Crystal record: MgCd2Hg2S5 (I-4m2)

The starting structure is that of MgHg4Te5 (I-4m2), with half of the Hg replaced by Cd and Te replaced by S in one ordered arrangement.

How was it computed?
Our DFT code relaxed the cell in HSE06, with our DFT code's soft PAW datasets, plane waves to 420 eV, Gaussian smearing of 0.02 eV. That geometry also served for the hybrid HISS+SOC (our DFT code). A copy was also relaxed with r2SCAN (our DFT code).

Computing times, on virtual CPUs of a shared AMD EPYC server
Method | k-points | One run
HSE06 (our DFT code) | 6×6×6 | 73 s on 8 CPUs
HSE06 (VASP) | 4×4×4 | not given
r2SCAN (our DFT code) | 6×6×6 | 77 s on 1 CPU
OFR2 (VASP) | 6×6×6 | not given
r2SCAN+D4 (our DFT code) | 6×6×6 | 49 s on 1 CPU
HISS+SOC (our DFT code) | 4×4×4 | 3.4 min on 8 CPUs
One run is the wall time to compute the 10-atom cell from scratch, at fixed geometry with those k-points, plus any analysis of its bands, orbitals and charges, which differs between methods. Semilocal runs correct the energies, forces and stresses of HSE06 (VASP) for a coarse k-mesh, and a single run's time leaves them out.

The formation energy's elemental references include the S8 molecule. HISS is a doubly range-separated hybrid on PBE, with exact exchange only at middle range.

Where are the atoms?
The crystal is tetragonal (I-4m2). Its primitive cell in extended XYZ format, in Å:
10
Lattice="0 -4.153 0 -4.153 0 0 2.0765 -2.0765 -14.5374" pbc="T T T"
Mg -2.076 -2.076 0
S 0 -2.076 -7.269
S -2.076 -4.153 -10.217
S 0 -2.076 -13.217
S 0 -2.076 -1.32
S -2.076 -4.153 -4.321
Cd -2.076 -2.076 -5.792
Cd 0 -4.153 -8.745
Hg 0 -4.153 -2.819
Hg -2.076 -2.076 -11.718

Mg has 4 S at 2.46 Å; Cd has 4 S at 2.55 Å; Hg has 4 S at 2.56 Å.

What does the calculation predict?
Property | HSE06 | r2SCAN | HISS+SOC
Band gap (eV) | 1.70 | 1.13 | 2.12
Formation energy (eV/atom) | −0.725 | −0.750 | n/a
Volume per atom (Å³) | 25.07 | 25.05 | n/a
Harmonic-mean electron mass (m_e) | n/a | 0.136 | n/a
Harmonic-mean hole mass (m_e) | n/a | 0.33 | n/a

In HSE06 the gap is direct; the valence edge is mainly S p; the conduction edge is mainly S s and Hg s.

What is known of its stability?
At 0 K, PBEsol in our DFT code finds no imaginary vibration at the zone centre.